Crystal record: AgSn3 (R-3m)

AgSn3 was built from AgSb3 (R-3m) by replacing Sb by Sn.

r2SCAN: meta-GGA DFT (our DFT code), gave the structure
HSE06: hybrid DFT (our DFT code), relaxed for itself
PBEsol: plane-wave DFT (our DFT code), relaxed for itself

Computing times, on virtual CPUs of a shared AMD EPYC server
Method | k-points | One run
r2SCAN (our DFT code) | 11×11×11 | 56 s on 1 CPU
r2SCAN (VASP) | 11×11×11 | not given
PBEsol (our DFT code) | 11×11×11 | 39 s on 1 CPU
r2SCAN+D3(BJ)-ATM (our DFT code) | 11×11×11 | 33 s on 1 CPU
OFR2 (VASP) | 11×11×11 | not given
HSE06 (our DFT code) | 9×9×9 | 30 s on 8 CPUs
One run is the wall time to compute the 4-atom cell from scratch, at fixed geometry with those k-points, plus any analysis of its bands, orbitals and charges, which differs between methods.

A machine-learned potential finds that this structure, once disturbed, distorts and gains at least 60 meV per atom. The Fermi velocity is from interpolated bands, which at times puts it 10 to 20% too low. HSE06 tends to make a metal's bands too wide and its moments too large, so a GGA is often nearer to measurement. The density of states is a broadened average over interpolated bands, and can be 20% or more from the value at the Fermi level itself.

data_AgSn3
_symmetry_space_group_name_H-M 'R-3m'
_symmetry_Int_Tables_number 166
_cell_length_a 4.325
_cell_length_b 4.325
_cell_length_c 19.134
_cell_angle_alpha 90
_cell_angle_beta 90
_cell_angle_gamma 120
loop_
_atom_site_label
_atom_site_fract_x
_atom_site_fract_y
_atom_site_fract_z
Ag1 0 0 0
Sn1 0 0 0.5
Sn2 0 0 0.2612

Property | Method and value
Formation energy (eV/atom) | r2SCAN gives 0.179, HSE06 gives 0.183, PBEsol gives 0.055
Volume per atom (Å³) | r2SCAN gives 25.83, HSE06 gives 25.84, PBEsol gives 25.13
Density of states at E_F (states/eV per atom) | r2SCAN gives 0.48, HSE06 gives 0.46, PBEsol gives 0.50
Highest phonon at Γ (cm⁻¹) | HSE06 gives 129, PBEsol gives 140
Mean Fermi velocity (10⁵ m/s) | r2SCAN gives 10.7, HSE06 gives 11.0, PBEsol gives 10.3

It has no band gap in r2SCAN, and the states at the Fermi level are mainly Sn p. It has none in HSE06 either. Local-orbital optB88-vdW in the program CP2K disagrees on the volume per atom, giving 28.23 Å³.

At 0 K, PBEsol finds almost no stiffness against one strain, though HSE06 finds no imaginary vibration at the zone centre. In r2SCAN it is unstable against its elements.